Relaxed structures: AlBP2

A uniaxial stress strained AlBP2 along [100]. Positive strain is tensile. Indices refer to the conventional cell of the ordered crystal (P-4m2). The atoms and the rest of the lattice relaxed, so that the only stress is the imposed one.

AlBP2 (P-4m2), relaxed in PBE+D3 (VASP):
{"group": "P-4m2", "cell": {"a": 3.477, "c": 5.218}, "sites": [["Al", "1a", 0, 0, 0], ["B", "1c", 0.5, 0.5, 0.5], ["P", "2g", 0, 0.5, 0.2924]]}

AlBP2 (P-4m2), -2% uniaxial strain along [100], relaxed in PBEsol (Quantum ESPRESSO):
{"group": "Pmm2", "cell": {"a": 3.399, "b": 3.472, "c": 5.244}, "sites": [["Al", "1a", 0, 0, 0.0015], ["B", "1d", 0.5, 0.5, 0.5005], ["P", "1b", 0, 0.5, 0.2927], ["P", "1c", 0.5, 0, 0.7053]]}

AlBP2 (P-4m2), -2% uniaxial strain along [100], relaxed in PBE+D3 (VASP):
{"group": "Pmm2", "cell": {"a": 3.408, "b": 3.48, "c": 5.248}, "sites": [["Al", "1a", 0, 0, 0.0015], ["B", "1d", 0.5, 0.5, 0.5004], ["P", "1b", 0, 0.5, 0.2921], ["P", "1c", 0.5, 0, 0.7061]]}

AlBP2 (P-4m2), -1% uniaxial strain along [100], relaxed in PBEsol (Quantum ESPRESSO):
{"group": "Pmm2", "cell": {"a": 3.434, "b": 3.47, "c": 5.229}, "sites": [["Al", "1a", 0, 0, 0.0008], ["B", "1d", 0.5, 0.5, 0.5002], ["P", "1b", 0, 0.5, 0.293], ["P", "1c", 0.5, 0, 0.7061]]}

AlBP2 (P-4m2), -1% uniaxial strain along [100], relaxed in PBE+D3 (VASP):
{"group": "Pmm2", "cell": {"a": 3.442, "b": 3.478, "c": 5.233}, "sites": [["Al", "1a", 0, 0, 0.0007], ["B", "1d", 0.5, 0.5, 0.5002], ["P", "1b", 0, 0.5, 0.2923], ["P", "1c", 0.5, 0, 0.7069]]}

AlBP2 (P-4m2), +1% uniaxial strain along [100], relaxed in PBEsol (Quantum ESPRESSO):
{"group": "Pmm2", "cell": {"a": 3.467, "b": 3.503, "c": 5.198}, "sites": [["Al", "1a", 0, 0, 0.0008], ["B", "1d", 0.5, 0.5, 0.5002], ["P", "1b", 0, 0.5, 0.2925], ["P", "1c", 0.5, 0, 0.7066]]}

AlBP2 (P-4m2), +1% uniaxial strain along [100], relaxed in PBE+D3 (VASP):
{"group": "Pmm2", "cell": {"a": 3.476, "b": 3.512, "c": 5.203}, "sites": [["Al", "1a", 0, 0, 0.0008], ["B", "1d", 0.5, 0.5, 0.5001], ["P", "1b", 0, 0.5, 0.2917], ["P", "1c", 0.5, 0, 0.7074]]}

AlBP2 (P-4m2), +2% uniaxial strain along [100], relaxed in PBEsol (Quantum ESPRESSO):
{"group": "Pmm2", "cell": {"a": 3.465, "b": 3.538, "c": 5.182}, "sites": [["Al", "1a", 0, 0, 0.0016], ["B", "1d", 0.5, 0.5, 0.5003], ["P", "1b", 0, 0.5, 0.2918], ["P", "1c", 0.5, 0, 0.7064]]}

AlBP2 (P-4m2), +2% uniaxial strain along [100], relaxed in PBE+D3 (VASP):
{"group": "Pmm2", "cell": {"a": 3.475, "b": 3.547, "c": 5.188}, "sites": [["Al", "1a", 0, 0, 0.0015], ["B", "1d", 0.5, 0.5, 0.5002], ["P", "1b", 0, 0.5, 0.291], ["P", "1c", 0.5, 0, 0.7073]]}

AlBP2 (P-4m2), +2% uniaxial strain along [100], other dimensions held, relaxed in PBEsol (Quantum ESPRESSO):
{"group": "Pmm2", "cell": {"a": 3.468, "b": 3.538, "c": 5.213}, "sites": [["Al", "1a", 0, 0, 0.0015], ["B", "1d", 0.5, 0.5, 0.5002], ["P", "1b", 0, 0.5, 0.2918], ["P", "1c", 0.5, 0, 0.7065]]}

AlBP2 (P-4m2), +2% uniaxial strain along [100], other dimensions held, relaxed in PBE+D3 (VASP):
{"group": "Pmm2", "cell": {"a": 3.477, "b": 3.547, "c": 5.218}, "sites": [["Al", "1a", 0, 0, 0.0014], ["B", "1d", 0.5, 0.5, 0.5001], ["P", "1b", 0, 0.5, 0.291], ["P", "1c", 0.5, 0, 0.7074]]}
